Relaxed structures: KNaH2S2

In KNaH2S2, every S atom was replaced by Se or Te. Each began in the structure of KNaH2S2, and the atoms and the lattice relaxed within its symmetry.

KNaH2Se2 (Pm), held on the lattice of KNaH2S2, relaxed in PBE (VASP):
{"group": "Pm", "cell": {"a": 4.23, "b": 4.929, "c": 6.333, "beta": 100.05}, "sites": [["H", "1a", 0.5641, 0, 0.3877], ["H", "1b", 0.4526, 0.5, 0.6087], ["K", "1b", 0.7468, 0.5, 0.2437], ["Na", "1a", 0.2262, 0, 0.7554], ["Se", "1a", 0.2401, 0, 0.2513], ["Se", "1b", 0.7703, 0.5, 0.7533]]}
